Relaxed structures: BeSnAs2

In BeSnAs2, one Sn atom in 7 was replaced by Al, In or Sb. All runs used one cell of 28 atoms, in which the atoms and the lattice relaxed.

BeSnAs2 (R3m), relaxed in PBE (Quantum ESPRESSO):
{"group": "R3m", "cell": {"a": 4.006, "c": 19.807}, "sites": [["As", "3a", 0, 0, 0.5145], ["As", "3a", 0, 0, 0.9854], ["Be", "3a", 0, 0, 0.6332], ["Sn", "3a", 0, 0, 0.1169]]}

Al substituting for Sn in BeSnAs2 (R3m), 1 in 7, relaxed in PBE (Quantum ESPRESSO):
{"group": "R3", "cell": {"a": 10.512, "c": 19.771}, "sites": [["Al", "3a", 0, 0, 0.1164], ["As", "3a", 0, 0, 0.5147], ["As", "3a", 0, 0, 0.9933], ["As", "9b", 0.044, 0.2231, 0.1792], ["As", "9b", 0.0476, 0.2384, 0.6525], ["As", "9b", 0.1428, 0.7142, 0.9859], ["As", "9b", 0.1441, 0.716, 0.5154], ["Be", "3a", 0, 0, 0.6319], ["Be", "9b", 0.0475, 0.2383, 0.2962], ["Be", "9b", 0.1456, 0.7135, 0.6333], ["Sn", "9b", 0.0498, 0.242, 0.7843], ["Sn", "9b", 0.143, 0.7185, 0.1177]]}

In substituting for Sn in BeSnAs2 (R3m), 1 in 7, relaxed in PBE (Quantum ESPRESSO):
{"group": "R3", "cell": {"a": 10.565, "c": 19.896}, "sites": [["As", "3a", 0, 0, 0.5148], ["As", "3a", 0, 0, 0.9836], ["As", "9b", 0.0473, 0.2354, 0.1819], ["As", "9b", 0.0483, 0.2384, 0.6537], ["As", "9b", 0.1414, 0.714, 0.5147], ["As", "9b", 0.1435, 0.715, 0.986], ["Be", "3a", 0, 0, 0.6326], ["Be", "9b", 0.0484, 0.2399, 0.2981], ["Be", "9b", 0.1439, 0.7138, 0.6316], ["In", "3a", 0, 0, 0.1135], ["Sn", "9b", 0.0475, 0.2401, 0.785], ["Sn", "9b", 0.1442, 0.7173, 0.1174]]}

Sb substituting for Sn in BeSnAs2 (R3m), 1 in 7, relaxed in PBE (Quantum ESPRESSO):
{"group": "R3", "cell": {"a": 10.598, "c": 19.904}, "sites": [["As", "3a", 0, 0, 0.017], ["As", "3a", 0, 0, 0.4853], ["As", "9b", 0.0478, 0.8094, 0.6813], ["As", "9b", 0.0482, 0.8111, 0.1517], ["As", "9b", 0.1397, 0.4246, 0.4839], ["As", "9b", 0.1424, 0.4285, 0.0159], ["Be", "3a", 0, 0, 0.3678], ["Be", "9b", 0.048, 0.8091, 0.0341], ["Be", "9b", 0.1439, 0.4299, 0.3658], ["Sb", "3a", 0, 0, 0.8813], ["Sn", "9b", 0.0455, 0.8082, 0.5498], ["Sn", "9b", 0.1442, 0.4293, 0.8838]]}
